Crystal record: Pb3HfZr2S9 (Cmmm)

This crystal was built from Pb3HfTi2O9 (Cmmm; itself made from PbTiO3 by substitution) by replacing O by S, then replacing Ti by Zr.

How was it computed?
r2SCAN: meta-GGA DFT (VASP), gave the structure
PBEsol: plane-wave DFT (GPAW), relaxed for itself
PET-MAD-S 1.6: machine-learned potential, relaxed for itself

Computing times, on virtual CPUs of a shared server
Method | k-points | One run
r2SCAN (VASP) | 5×5×6 | not given
PBEsol (GPAW) | 5×5×6 | 6.2 min on 8 CPUs
PET-MAD-S 1.6 | n/a | under 1 s on 1 CPU
One run is the wall time to compute the 15-atom cell from scratch, at fixed geometry with those k-points, plus any analysis of its bands, orbitals and charges, which differs between methods.

A machine-learned potential finds that this structure, once disturbed, distorts and gains at least 110 meV per atom. Spin-orbit coupling is left out of the properties listed below, though the crystal holds Pb. The formation energy's elemental references include the S8 molecule.

Where are the atoms?
{"space_group": "Cmmm (No. 65)", "abc_angstrom": [7.017, 21.886, 4.926], "angles": [90, 90, 90], "sites": [["S", "8q", 0.2431, 0.0795, 0.5], ["S", "4i", 0, 0.1754, 0], ["S", "4f", 0.25, 0.25, 0.5], ["S", "2b", 0, 0.5, 0], ["Zr", "4j", 0, 0.1578, 0.5], ["Hf", "2c", 0, 0.5, 0.5], ["Pb", "2a", 0, 0, 0], ["Pb", "4i", 0, 0.2985, 0]]}

What is known of its stability?
At 0 K, PET-MAD-S 1.6 finds it unstable, with imaginary vibration at the zone centre (down to 117i cm⁻¹).

What does the calculation predict?
Property | r2SCAN | PBEsol | PET-MAD-S 1.6
Band gap (eV) | 0.99 | 0.55 | n/a
Formation energy (eV/atom) | −1.164 | −0.981 | −1.187
Volume per atom (Å³) | 25.22 | 24.54 | 25.22
Harmonic-mean electron mass (m_e) | 0.329 | 0.285 | n/a

In r2SCAN the gap is indirect; the valence edge is mainly S p; the conduction edge is mainly Zr d and Hf d.